Relaxed structures from a DFT study of interstitial Na in Si3N4 (P31c)

They can include metastable forms and reference structures, such as a clean host or a free molecule. Learned potentials proposed many of the starting structures, and made any amorphous part.

A periodic cell (N48NaSi36, charge +1), relaxed in r2SCAN:
85
Lattice="3.8763 -6.7139 5.6197 -7.7525 0 5.6197 -3.8763 -6.7139 -5.6197" pbc="T T T"
N -3.879 -6.716 -3.977
N -2.635 -8.866 -2.594
N -6.328 -6.708 -2.591
N -2.615 -4.612 -2.598
N -1.689 -11.11 -1.286
N -5.03 -9.34 -1.285
N -8.783 -6.402 -1.285
N -1.026 -6.415 -1.285
N -5.558 -4.407 -1.281
N -1.162 -2.612 -1.281
Si -3.558 -8.422 -1.174
N -3.873 -6.723 -1.17
Si -5.503 -6.141 -1.175
Si -2.562 -5.596 -1.167
Si -1.364 -9.997 0.011
Si -6.178 -9.611 -0.014
Si -7.975 -7.261 -0.014
Si -0.224 -7.254 0.011
Si -5.228 -3.276 -0.006
Si -2.307 -2.891 -0.006
N -2.636 -8.836 0.217
N -6.333 -6.737 0.211
N -2.666 -4.58 0.215
N -1.148 -10.805 1.535
N -5.601 -9.029 1.547
N -8.766 -7.052 1.548
N -1.032 -7.037 1.535
N -5.039 -4.1 1.526
N -1.688 -2.316 1.526
Si 0.318 -11.73 1.642
Si -10.331 -7.841 1.63
Si -2.567 -7.844 1.642
Si -5.502 -7.279 1.63
N -3.877 -6.716 1.642
Si -3.566 -5.012 1.636
Si -1.635 -0.583 1.636
N -3.855 -11.212 2.478
N -0.032 -4.489 2.478
N -7.749 -4.447 2.479
Si -4.089 -12.897 2.802
Si -2.292 -10.545 2.812
Si -5.174 -10.174 2.8
Si -0.234 -6.176 2.811
Si -7.989 -6.109 2.801
Si 1.527 -3.864 2.8
Si -6.173 -3.807 2.803
Si -9.109 -3.429 2.812
Si -1.374 -3.444 2.802
Na -7.755 -8.954 2.93
N -6.515 -11.278 3.026
N -2.689 -8.863 3.022
N -6.362 -6.718 3.025
N 1.42 -6.674 3.022
N -2.647 -4.599 3.028
N -6.538 -2.127 3.029
N -5.045 -9.338 4.334
N -1.038 -6.417 4.339
N -5.575 -4.407 4.335
Si -6.438 -12.3 4.446
N -3.888 -6.718 4.45
Si -5.516 -6.141 4.446
Si -2.568 -5.598 4.444
Si -7.442 -1.696 4.445
Si -3.567 -8.417 4.453
Si 2.245 -6.136 4.453
N -7.755 -8.955 5.283
N -0.002 -8.954 5.303
N -3.877 -2.24 5.312
Si -6.172 -9.612 5.631
Si -0.225 -7.268 5.615
Si -5.234 -3.277 5.606
N -6.541 -11.294 5.836
N -2.635 -8.834 5.834
N -6.335 -6.732 5.837
N 1.418 -6.734 5.835
N -2.668 -4.582 5.831
N -6.51 -2.117 5.83
N -1.033 -7.02 7.146
N -5.58 -9.021 7.155
Si -3.554 -5.028 7.249
N -5.02 -4.067 7.167
Si -2.56 -7.839 7.256
Si -5.512 -7.289 7.262
N -3.879 -6.717 7.262
N -3.876 -6.707 10.07

A periodic cell (N48NaSi36, charge -1), relaxed in r2SCAN:
85
Lattice="3.8763 -6.7139 5.6197 -7.7525 0 5.6197 -3.8763 -6.7139 -5.6197" pbc="T T T"
N -3.871 -6.739 -3.952
N -2.653 -8.855 -2.578
N -6.317 -6.714 -2.587
N -2.631 -4.617 -2.573
N -1.673 -11.124 -1.272
N -5.022 -9.335 -1.254
N -8.773 -6.416 -1.253
N -1.003 -6.405 -1.27
N -5.552 -4.413 -1.262
N -1.142 -2.645 -1.259
N -3.86 -6.724 -1.162
Si -3.552 -8.415 -1.149
Si -5.511 -6.176 -1.111
Si -2.55 -5.608 -1.148
Si -1.34 -10.004 0.007
Si -6.181 -9.586 0.027
Si -7.9 -7.289 0.024
Si -0.186 -7.266 -0.004
Si -5.225 -3.211 -0.034
Si -2.293 -2.895 0.015
Na -7.661 -4.495 0.129
N -2.598 -8.835 0.216
N -6.353 -6.69 0.231
N -2.649 -4.575 0.222
N -1.147 -10.843 1.527
N -8.761 -7.036 1.548
N -0.958 -7.014 1.525
N -5.026 -4.061 1.524
N -1.677 -2.321 1.542
N -5.631 -9.122 1.581
Si -2.468 -7.837 1.638
N -3.772 -6.713 1.63
Si -3.561 -5.02 1.637
Si 0.308 -11.762 1.671
Si -10.297 -7.841 1.657
Si -1.626 -0.589 1.656
Si -5.131 -7.62 2.285
N -3.847 -11.215 2.515
N -7.748 -4.482 2.486
N 0.013 -4.469 2.509
Si -4.085 -12.909 2.817
Si -2.268 -10.543 2.82
Si -5.238 -10.237 2.844
Si -7.924 -6.194 2.815
Si -0.2 -6.157 2.818
Si -6.161 -3.811 2.814
Si 1.586 -3.825 2.819
Si -9.113 -3.457 2.842
Si -1.346 -3.438 2.829
N -6.517 -11.387 3.038
N -2.484 -8.857 3.02
N 1.434 -6.699 3.048
N -2.631 -4.579 3.034
N -6.554 -2.133 3.01
N -6.306 -6.653 3.117
Si -3.782 -8.334 4.126
N -1.008 -6.381 4.346
N -5.6 -4.354 4.372
Si -6.446 -12.353 4.463
N -4.994 -9.611 4.475
Si -5.499 -6.067 4.527
Si 2.251 -6.144 4.468
Si -2.543 -5.565 4.47
Si -7.427 -1.717 4.452
N -3.87 -6.616 4.558
N -7.739 -8.965 5.309
N 0.029 -8.935 5.295
N -3.875 -2.252 5.292
Si -0.217 -7.254 5.62
Si -5.223 -3.252 5.64
Si -6.205 -9.657 5.663
N -2.674 -8.823 5.759
N -6.552 -11.347 5.871
N -6.313 -6.735 5.876
N 1.429 -6.731 5.853
N -2.646 -4.567 5.856
N -6.508 -2.113 5.852
N -1.032 -7.037 7.149
N -5.596 -9.052 7.189
Si -2.582 -7.866 7.193
N -5.024 -4.094 7.16
Si -5.5 -7.313 7.287
N -3.885 -6.731 7.286
Si -3.556 -5.036 7.256
N -3.886 -6.743 10.1

A periodic cell (N48NaSi36, atomic moments summing to 0.4 μB), relaxed in r2SCAN:
85
Lattice="3.8763 -6.7139 5.6197 -7.7525 0 5.6197 -3.8763 -6.7139 -5.6197" pbc="T T T"
N -3.861 -6.735 -3.949
N -2.645 -8.862 -2.571
N -6.315 -6.71 -2.556
N -2.626 -4.612 -2.57
N -1.67 -11.125 -1.26
N -5.025 -9.346 -1.275
N -1.016 -6.404 -1.252
N -1.139 -2.626 -1.258
N -3.855 -6.732 -1.152
N -8.73 -6.39 -1.221
N -5.572 -4.429 -1.23
Si -3.551 -8.433 -1.147
Si -5.486 -6.183 -1.109
Si -2.551 -5.6 -1.141
Si -1.357 -10.004 0.023
Si -6.188 -9.644 -0.021
Si -7.92 -7.325 0.038
Si -0.207 -7.266 0.019
Si -5.195 -3.234 -0.006
Si -2.286 -2.883 0.016
Na -7.717 -4.478 0.14
N -2.629 -8.848 0.242
N -2.657 -4.561 0.22
N -6.287 -6.772 0.304
N -1.14 -10.841 1.543
N -5.631 -9.11 1.513
N -0.999 -7.02 1.543
N -5.03 -4.074 1.536
N -1.67 -2.317 1.545
N -8.76 -7.037 1.552
N -3.815 -6.696 1.62
Si -3.55 -5.008 1.642
Si 0.324 -11.755 1.667
Si -10.297 -7.852 1.662
Si -2.527 -7.841 1.662
Si -1.618 -0.587 1.671
Si -5.391 -7.421 1.819
N -3.848 -11.191 2.534
N -7.75 -4.479 2.493
N 0.022 -4.483 2.506
Si -4.08 -12.884 2.827
Si -2.263 -10.547 2.83
Si -5.215 -10.148 2.823
Si -7.958 -6.184 2.842
Si -0.201 -6.17 2.822
Si -6.16 -3.821 2.831
Si 1.593 -3.834 2.826
Si -1.333 -3.451 2.814
Si -9.112 -3.444 2.846
N -6.48 -11.35 3.035
N -2.523 -8.862 3.05
N -2.62 -4.596 3.031
N -6.535 -2.137 3.027
N -6.336 -6.692 3.075
N 1.441 -6.703 3.05
Si -3.633 -8.391 4.315
N -5.017 -9.47 4.435
N -1.008 -6.4 4.354
N -5.583 -4.405 4.364
Si -6.426 -12.324 4.461
N -3.87 -6.687 4.488
Si -5.5 -6.136 4.478
Si 2.262 -6.143 4.472
Si -2.549 -5.599 4.451
Si -7.419 -1.71 4.461
N -7.763 -8.96 5.325
N 0.027 -8.931 5.309
N -3.878 -2.271 5.272
Si -0.204 -7.246 5.633
Si -5.225 -3.288 5.635
Si -6.217 -9.616 5.658
N -2.659 -8.837 5.791
N -2.661 -4.606 5.838
N -6.52 -11.322 5.87
N -6.317 -6.75 5.862
N 1.441 -6.729 5.866
N -6.495 -2.122 5.853
N -5.575 -9.044 7.182
Si -2.562 -7.855 7.234
N -1.019 -7.031 7.168
N -5.014 -4.099 7.168
Si -5.495 -7.305 7.282
N -3.871 -6.729 7.279
Si -3.543 -5.029 7.268
N -3.861 -6.727 10.096

A periodic cell (N96NaSi72, charge +1), relaxed in r2SCAN:
169
Lattice="0 13.4278 0 11.6288 6.7139 0 -3.8763 6.7139 -11.2395" pbc="T T T"
Si -2.291 10.53 -11.217
Si 6.388 16.862 -11.217
Si 7.532 19.608 -11.217
N -2.671 8.851 -11.02
N 1.243 11.313 -11.023
N -2.452 13.405 -11.021
N 5.299 13.41 -11.024
N 1.206 15.565 -11.023
N -2.629 18.03 -11.022
N 5.123 18.031 -11.021
N 1.423 20.119 -11.023
N 5.087 22.276 -11.023
N 2.718 9.335 -9.709
N -1.691 11.116 -9.698
N 2.849 13.122 -9.709
N -1.161 16.047 -9.708
N 6.596 16.05 -9.698
N 2.19 17.828 -9.708
N -1.028 19.84 -9.708
N 6.725 19.834 -9.698
N 6.063 24.542 -9.709
Si 1.318 12.306 -9.597
Si 6.122 12.848 -9.597
Si -1.627 12.852 -9.591
N 0.001 13.429 -9.594
N 7.753 13.428 -9.594
Si 0.314 15.132 -9.597
Si 8.067 15.126 -9.591
Si -2.558 19.02 -9.597
Si 5.189 19.021 -9.591
Si 2.245 19.563 -9.598
N 3.875 20.143 -9.594
Si 4.19 21.845 -9.597
N 0 8.954 -8.741
N 3.877 15.667 -8.741
N 7.753 22.38 -8.742
Si -0.22 7.267 -8.432
Si 1.573 9.607 -8.433
Si -1.349 9.986 -8.421
Si 3.657 13.977 -8.433
Si -2.305 16.319 -8.432
Si 5.445 16.319 -8.421
Si 2.526 16.701 -8.432
Si 7.533 20.696 -8.422
Si 6.4 23.415 -8.433
N -2.631 8.827 -8.209
N 1.205 11.294 -8.212
N -2.452 13.451 -8.209
N 5.301 13.453 -8.213
N 1.244 15.546 -8.211
N -2.664 18.007 -8.21
N 5.083 18.008 -8.209
N 1.421 20.162 -8.211
N 5.124 22.253 -8.213
N -1.028 7.021 -6.895
N 2.188 9.029 -6.901
N -1.16 10.81 -6.894
N 6.593 10.809 -6.901
N 2.849 13.734 -6.901
N -1.688 15.742 -6.894
N 6.065 15.743 -6.894
N 2.717 17.524 -6.895
N 6.725 20.448 -6.894
Si 2.249 7.298 -6.795
Si 0.314 11.725 -6.786
Si 8.061 11.728 -6.794
N 0.001 13.428 -6.781
N 7.751 13.429 -6.781
Si -1.628 14.006 -6.787
Si 6.121 14.008 -6.786
Si 1.319 14.546 -6.794
Si 9.067 14.551 -6.786
Si 4.191 18.444 -6.787
N 3.877 20.144 -6.782
Si 5.195 21.266 -6.786
N 3.877 11.191 -5.93
N 0 17.904 -5.912
N 7.753 17.904 -5.932
Si -0.217 6.17 -5.629
Si 2.525 10.155 -5.625
Si 5.449 10.538 -5.625
Si 3.655 12.878 -5.625
Si -1.358 16.869 -5.628
Si 6.402 16.87 -5.62
Si 1.576 17.246 -5.629
Si 9.324 17.252 -5.62
Si 7.532 19.591 -5.62
N 1.424 6.696 -5.404
N 5.085 8.851 -5.401
N 1.246 11.313 -5.4
N 8.995 11.314 -5.403
N 5.298 13.407 -5.401
N 1.21 15.561 -5.403
N 8.969 15.562 -5.399
N 5.116 18.023 -5.399
N 9.174 20.129 -5.4
N -1.145 2.648 -4.066
N -1.01 6.382 -4.066
N 2.715 9.332 -4.091
N 6.067 11.114 -4.091
N 2.848 13.126 -4.091
N 6.603 16.052 -4.086
N 2.156 17.827 -4.066
N 9.932 17.835 -4.086
N 6.723 19.826 -4.086
Si 2.257 6.151 -3.988
N 3.878 6.714 -3.973
Si 4.19 8.419 -3.98
Si 1.319 12.305 -3.98
Si 9.051 12.308 -3.988
Si 6.12 12.848 -3.98
N -0.001 13.427 -3.973
N 7.752 13.43 -3.973
Si 0.322 15.113 -3.987
Si 8.071 15.133 -3.979
Si 5.193 19.015 -3.979
Si 9.994 19.566 -3.979
N 7.725 8.943 -3.134
N 0.006 8.982 -3.134
N 3.899 15.648 -3.134
Si -0.23 7.322 -2.813
Si 7.521 7.252 -2.809
Si 1.584 9.623 -2.811
Si 9.28 9.569 -2.813
Si 6.381 9.989 -2.811
Si 3.665 13.96 -2.811
Si 5.465 16.316 -2.809
Si 2.579 16.682 -2.813
Si 10.272 16.718 -2.809
Na 0.001 4.477 -2.677
N 1.397 6.714 -2.592
N 5.11 8.83 -2.589
N 1.216 11.303 -2.589
N 8.993 11.282 -2.592
N 5.304 13.439 -2.59
N 9.013 15.533 -2.596
N 1.239 15.576 -2.592
N 5.069 17.999 -2.596
N 9.176 20.182 -2.596
N 2.71 4.092 -1.279
N 6.718 7.017 -1.278
N 2.181 9.026 -1.281
N 9.94 9.037 -1.279
N 6.598 10.804 -1.281
N 2.85 13.742 -1.281
N 10.608 13.73 -1.279
N 6.07 15.739 -1.278
N 10.47 17.531 -1.278
Si 4.19 5.016 -1.165
N 3.869 6.714 -1.167
Si 2.242 7.295 -1.168
Si 10.001 7.293 -1.165
Si 5.188 7.838 -1.166
Si 0.317 11.731 -1.166
Si 8.067 11.723 -1.167
N 0.003 13.435 -1.167
N 7.757 13.423 -1.167
Si 6.125 14.003 -1.166
Si 9.067 14.549 -1.165
Si 1.32 14.554 -1.167
N 0 4.477 -0.321
N 3.876 11.191 -0.317
N 7.753 17.904 -0.315
Si 7.531 6.164 0
Si 2.526 10.155 0
Si 5.449 10.539 0
Si 3.655 12.878 0
Si 6.402 16.869 0
Si 9.325 17.253 0

A periodic cell (N96NaSi72, charge -1), relaxed in r2SCAN:
169
Lattice="0 13.4278 0 11.6288 6.7139 0 -3.8763 6.7139 -11.2395" pbc="T T T"
Si -1.34 16.857 -11.231
Si 7.623 19.594 -11.2
Si 5.458 23.953 -11.232
N -2.697 8.831 -11.051
N 1.276 11.309 -11.044
N -2.399 13.353 -10.964
N 5.322 13.391 -11.036
N 1.225 15.575 -11.035
N -2.616 18.026 -11.026
N 5.105 18.007 -11.009
N 1.428 20.118 -11.021
N 5.099 22.266 -11.014
N -1.793 10.994 -9.705
N 2.921 13.133 -9.736
N 6.597 16.043 -9.709
N -1.14 16.054 -9.695
N 2.2 17.828 -9.714
N -1.019 19.832 -9.698
N 6.74 19.82 -9.697
N 2.728 22.732 -9.725
N 6.056 24.535 -9.7
Si 1.409 12.31 -9.626
Si 6.125 12.838 -9.602
N 0.117 13.438 -9.645
N 7.75 13.408 -9.607
Si 0.333 15.121 -9.607
Si 8.062 15.109 -9.621
Si -2.556 19.014 -9.601
Si 5.213 19.013 -9.598
Si 2.258 19.557 -9.6
N 3.889 20.132 -9.588
Si 4.201 21.831 -9.597
Si -1.331 12.565 -9.11
N 7.751 22.384 -8.757
N 0.028 8.95 -8.725
N 3.889 15.678 -8.743
Si -0.203 7.266 -8.43
Si 1.608 9.626 -8.435
Si -1.379 9.93 -8.422
Si 3.673 13.988 -8.438
Si -2.303 16.312 -8.435
Si 5.461 16.318 -8.43
Si 2.531 16.706 -8.432
Si 7.565 20.687 -8.445
Si 6.404 23.406 -8.43
N -2.634 8.745 -8.225
N 1.39 11.305 -8.231
N 5.314 13.455 -8.216
N 1.254 15.564 -8.211
N -2.664 18.008 -8.213
N 5.102 18.005 -8.205
N 1.434 20.143 -8.205
N 5.119 22.256 -8.207
N -2.45 13.495 -8.147
Si 0.019 11.842 -7.231
N -1.001 7.042 -6.863
N 2.179 9.014 -6.885
N 6.601 10.79 -6.893
N 2.862 13.754 -6.911
N 6.071 15.736 -6.892
N -1.729 15.787 -6.871
N 2.725 17.532 -6.897
N 6.734 20.453 -6.901
Si 2.266 7.282 -6.791
N -1.16 10.568 -6.795
Si 8.067 11.709 -6.787
N 7.744 13.403 -6.773
Si 6.12 13.999 -6.784
Si 9.049 14.521 -6.784
Si 1.327 14.566 -6.783
Si 4.201 18.438 -6.789
N 3.888 20.137 -6.782
Si 5.206 21.262 -6.787
N -0.014 13.526 -6.711
Si -1.646 14.068 -6.734
N 3.895 11.201 -5.953
N 0.017 17.89 -5.925
N 7.734 17.901 -5.92
Si 2.507 10.228 -5.651
Si -0.219 6.122 -5.603
Si 5.448 10.53 -5.623
Si 3.643 12.882 -5.633
Si -1.348 16.878 -5.603
Si 6.387 16.861 -5.611
Si 1.597 17.245 -5.61
Si 9.276 17.223 -5.589
Si 7.528 19.597 -5.62
Na 0.045 9.006 -5.479
N 1.187 11.3 -5.473
N 1.41 6.719 -5.387
N 5.09 8.846 -5.404
N 9.014 11.334 -5.396
N 5.294 13.407 -5.399
N 8.936 15.524 -5.377
N 1.244 15.572 -5.385
N 5.113 18.019 -5.395
N 9.164 20.12 -5.37
N -1.15 2.616 -4.085
N -1.019 6.408 -4.071
N 2.706 9.342 -4.109
N 6.064 11.106 -4.092
Si 1.289 12.259 -4.059
N 2.834 13.11 -4.103
N 6.585 16.04 -4.08
N 2.196 17.84 -4.082
N 9.911 17.803 -4.062
N 6.717 19.833 -4.088
Si 2.249 6.144 -3.955
N 3.874 6.718 -3.985
Si 4.18 8.422 -3.986
Si 9.069 12.307 -3.962
Si 6.111 12.837 -3.977
N -0.006 13.416 -3.963
N 7.742 13.413 -3.954
Si 0.324 15.111 -3.984
Si 5.185 19.018 -3.973
Si 10.002 19.547 -3.97
Si 8.045 15.11 -3.95
N 0.001 8.938 -3.121
N 7.757 8.948 -3.131
N 3.87 15.653 -3.126
Si -0.207 7.238 -2.762
Si 7.534 7.26 -2.817
Si 1.595 9.601 -2.792
Si 9.33 9.597 -2.809
Si 6.402 9.979 -2.816
Si 3.64 13.96 -2.821
Si 5.436 16.311 -2.808
Si 2.526 16.699 -2.805
Si 10.269 16.69 -2.78
N 1.435 6.734 -2.575
N 5.121 8.826 -2.601
N 1.206 11.283 -2.61
N 8.968 11.286 -2.587
N 5.29 13.437 -2.593
N 1.25 15.533 -2.599
N 8.998 15.521 -2.576
N 5.073 17.996 -2.597
N 9.173 20.152 -2.59
N 2.718 4.081 -1.271
N 6.732 7.019 -1.287
N 2.192 9.016 -1.263
N 9.934 9.016 -1.279
N 6.595 10.809 -1.289
N 2.85 13.724 -1.279
N 6.068 15.73 -1.286
N 10.486 17.504 -1.262
Si 4.185 5.013 -1.161
N 3.886 6.709 -1.181
Si 10.01 7.284 -1.177
Si 5.19 7.83 -1.171
Si 0.332 11.719 -1.18
Si 8.07 11.717 -1.161
N 0.004 13.412 -1.178
N 7.756 13.419 -1.155
N 10.617 13.725 -1.246
Si 6.123 13.997 -1.172
Si 1.315 14.536 -1.181
Si 2.235 7.256 -1.081
Si 9.088 14.528 -1.149
N -0.028 4.471 -0.35
N 3.882 11.19 -0.312
N 7.77 17.89 -0.33
Si 1.533 3.825 -0.016
Si 7.56 6.158 -0.027
Si 10.274 10.152 -0.006
Si 5.455 10.539 -0.007
Si 3.658 12.874 0.001
Si 6.416 16.855 -0.012

A periodic cell (N48NaSi36, charge +1), relaxed in HSE06:
85
Lattice="3.8763 -6.7139 5.6197 -7.7525 0 5.6197 -3.8763 -6.7139 -5.6197" pbc="T T T"
N -3.88 -6.716 -3.978
N -2.638 -8.869 -2.596
N -6.33 -6.704 -2.594
N -2.61 -4.614 -2.601
N -1.687 -11.111 -1.286
N -5.03 -9.338 -1.284
N -8.785 -6.403 -1.285
N -1.027 -6.417 -1.285
N -5.556 -4.408 -1.281
N -1.162 -2.61 -1.28
Si -3.557 -8.422 -1.175
N -3.873 -6.723 -1.171
Si -5.503 -6.141 -1.176
Si -2.562 -5.595 -1.167
Si -1.361 -9.999 0.012
Si -6.179 -9.607 -0.013
Si -7.978 -7.264 -0.013
Si -0.227 -7.256 0.012
Si -5.224 -3.278 -0.005
Si -2.307 -2.887 -0.005
N -2.631 -8.834 0.215
N -6.334 -6.741 0.209
N -2.669 -4.577 0.213
N -1.148 -10.807 1.536
N -5.599 -9.029 1.548
N -8.768 -7.051 1.548
N -1.034 -7.036 1.535
N -5.04 -4.102 1.527
N -1.686 -2.315 1.526
Si 0.319 -11.73 1.641
Si -10.332 -7.842 1.629
Si -2.567 -7.845 1.642
Si -5.503 -7.279 1.629
N -3.877 -6.716 1.642
Si -3.565 -5.012 1.635
Si -1.636 -0.583 1.635
N -3.855 -11.212 2.482
N -0.032 -4.489 2.483
N -7.749 -4.447 2.483
Si -4.092 -12.895 2.803
Si -2.293 -10.548 2.813
Si -5.171 -10.172 2.801
Si -0.237 -6.174 2.812
Si -7.992 -6.107 2.802
Si 1.527 -3.868 2.801
Si -6.173 -3.81 2.804
Si -9.106 -3.427 2.813
Si -1.371 -3.442 2.804
Na -7.755 -8.954 2.93
N -6.51 -11.279 3.024
N -2.692 -8.867 3.02
N -6.364 -6.714 3.023
N 1.418 -6.67 3.02
N -2.642 -4.601 3.026
N -6.541 -2.13 3.027
N -5.046 -9.336 4.335
N -1.04 -6.418 4.339
N -5.573 -4.408 4.335
Si -6.438 -12.299 4.445
N -3.888 -6.718 4.45
Si -5.517 -6.142 4.445
Si -2.568 -5.598 4.444
Si -7.441 -1.696 4.444
Si -3.566 -8.417 4.452
Si 2.244 -6.137 4.453
N -7.755 -8.955 5.288
N -0.002 -8.954 5.307
N -3.878 -2.24 5.317
Si -6.172 -9.609 5.632
Si -0.228 -7.27 5.616
Si -5.23 -3.279 5.607
N -6.543 -11.291 5.835
N -2.63 -8.833 5.832
N -6.337 -6.737 5.835
N 1.416 -6.739 5.832
N -2.671 -4.579 5.829
N -6.505 -2.116 5.828
N -1.034 -7.019 7.147
N -5.577 -9.021 7.155
Si -3.553 -5.028 7.249
N -5.021 -4.07 7.168
Si -2.56 -7.84 7.255
Si -5.512 -7.288 7.261
N -3.879 -6.717 7.262
N -3.876 -6.707 10.069

A periodic cell (N48NaSi36, charge -1), relaxed in HSE06:
85
Lattice="3.8763 -6.7139 5.6197 -7.7525 0 5.6197 -3.8763 -6.7139 -5.6197" pbc="T T T"
N -3.871 -6.739 -3.954
N -2.658 -8.859 -2.58
N -6.315 -6.701 -2.588
N -2.623 -4.617 -2.578
N -1.671 -11.127 -1.273
N -8.781 -6.421 -1.251
N -1.006 -6.412 -1.273
N -5.545 -4.414 -1.259
N -1.142 -2.639 -1.256
N -5.024 -9.33 -1.25
Si -3.552 -8.414 -1.15
N -3.859 -6.721 -1.16
Si -2.548 -5.605 -1.15
Si -5.514 -6.178 -1.105
Si -1.339 -10.006 0.006
Si -6.183 -9.576 0.033
Si -7.899 -7.288 0.024
Si -0.186 -7.269 -0.007
Si -5.223 -3.209 -0.032
Si -2.293 -2.893 0.017
Na -7.665 -4.499 0.131
N -2.592 -8.83 0.213
N -6.359 -6.687 0.232
N -2.654 -4.573 0.222
N -1.152 -10.845 1.525
N -8.765 -7.03 1.545
N -0.959 -7.012 1.521
N -5.026 -4.066 1.52
N -1.674 -2.317 1.542
N -5.622 -9.117 1.587
Si -2.465 -7.839 1.64
N -3.765 -6.712 1.631
Si -3.559 -5.018 1.64
Si 0.307 -11.761 1.67
Si -10.297 -7.841 1.657
Si -1.629 -0.584 1.656
Si -5.119 -7.618 2.3
N -3.845 -11.218 2.527
N -7.747 -4.481 2.487
N 0.012 -4.469 2.513
Si -4.088 -12.909 2.824
Si -2.265 -10.545 2.826
Si -5.236 -10.242 2.844
Si -7.928 -6.191 2.815
Si -0.203 -6.155 2.817
Si -6.161 -3.813 2.809
Si 1.583 -3.829 2.82
Si -9.106 -3.455 2.846
Si -1.34 -3.432 2.832
N -6.516 -11.391 3.032
N -2.49 -8.861 3.022
N 1.432 -6.694 3.045
N -2.62 -4.579 3.033
N -6.559 -2.136 3.004
N -6.306 -6.647 3.114
Si -3.786 -8.333 4.124
N -1.011 -6.386 4.344
N -5.597 -4.354 4.366
Si -7.424 -1.718 4.449
Si -6.449 -12.353 4.46
N -4.997 -9.611 4.471
Si -5.497 -6.067 4.526
Si 2.246 -6.147 4.469
Si -2.542 -5.563 4.47
N -3.868 -6.616 4.559
N -7.74 -8.967 5.315
N 0.031 -8.934 5.299
N -3.88 -2.252 5.302
Si -0.228 -7.258 5.624
Si -5.221 -3.258 5.641
Si -6.205 -9.653 5.662
N -2.675 -8.826 5.751
N 1.423 -6.742 5.85
N -6.5 -2.109 5.849
N -6.557 -11.344 5.867
N -6.311 -6.742 5.873
N -2.648 -4.559 5.854
N -5.588 -9.055 7.188
Si -2.579 -7.872 7.184
N -1.035 -7.031 7.155
N -5.029 -4.102 7.16
Si -5.499 -7.315 7.286
N -3.882 -6.735 7.285
Si -3.557 -5.038 7.25
N -3.889 -6.744 10.098

A periodic cell (N48NaSi36, net moment 1 μB), relaxed in HSE06:
85
Lattice="3.8763 -6.7139 5.6197 -7.7525 0 5.6197 -3.8763 -6.7139 -5.6197" pbc="T T T"
N -3.862 -6.733 -3.949
N -2.651 -8.865 -2.575
N -6.317 -6.703 -2.558
N -2.619 -4.614 -2.572
N -1.67 -11.127 -1.263
N -5.023 -9.343 -1.269
N -1.018 -6.409 -1.255
N -1.139 -2.624 -1.26
N -3.852 -6.731 -1.153
N -8.733 -6.386 -1.22
N -5.572 -4.432 -1.225
Si -3.547 -8.432 -1.149
Si -5.486 -6.187 -1.107
Si -2.55 -5.598 -1.141
Si -1.351 -10.006 0.021
Si -6.188 -9.637 -0.016
Si -7.926 -7.327 0.037
Si -0.208 -7.268 0.018
Si -5.188 -3.235 -0.006
Si -2.283 -2.88 0.017
Na -7.721 -4.474 0.143
N -2.62 -8.846 0.239
N -2.661 -4.558 0.221
N -6.296 -6.775 0.298
N -1.143 -10.844 1.541
N -5.627 -9.107 1.519
N -0.996 -7.018 1.542
N -5.03 -4.081 1.533
N -1.669 -2.317 1.548
N -8.763 -7.032 1.551
N -3.812 -6.703 1.622
Si -3.549 -5.012 1.643
Si 0.325 -11.753 1.665
Si -10.299 -7.851 1.66
Si -2.52 -7.843 1.66
Si -1.618 -0.586 1.672
Si -5.393 -7.417 1.822
N -3.845 -11.191 2.541
N -7.749 -4.478 2.494
N 0.021 -4.482 2.511
Si -4.083 -12.883 2.83
Si -2.26 -10.554 2.834
Si -5.216 -10.158 2.82
Si -7.962 -6.18 2.84
Si -0.205 -6.166 2.824
Si -6.159 -3.824 2.828
Si 1.591 -3.837 2.825
Si -9.108 -3.442 2.845
Si -1.329 -3.448 2.82
N -6.479 -11.357 3.034
N -2.53 -8.868 3.047
N 1.439 -6.694 3.049
N -2.613 -4.598 3.03
N -6.542 -2.142 3.023
N -6.337 -6.682 3.075
Si -3.63 -8.39 4.318
N -5.017 -9.468 4.428
N -1.012 -6.404 4.353
N -5.58 -4.399 4.362
Si -6.429 -12.324 4.464
N -3.875 -6.687 4.485
Si -5.504 -6.13 4.48
Si 2.261 -6.145 4.474
Si -2.551 -5.601 4.451
Si -7.418 -1.709 4.46
N -7.762 -8.96 5.326
N 0.032 -8.931 5.313
N -3.879 -2.272 5.28
Si -0.211 -7.25 5.636
Si -5.222 -3.289 5.638
Si -6.214 -9.608 5.657
N -2.65 -8.84 5.793
N -2.667 -4.601 5.833
N -6.49 -2.119 5.849
N -6.526 -11.312 5.866
N -6.317 -6.757 5.86
N 1.437 -6.738 5.864
N -5.572 -9.042 7.182
Si -2.563 -7.857 7.232
N -1.022 -7.028 7.169
N -5.016 -4.105 7.167
Si -5.495 -7.303 7.284
N -3.87 -6.729 7.28
Si -3.542 -5.031 7.265
N -3.862 -6.728 10.096
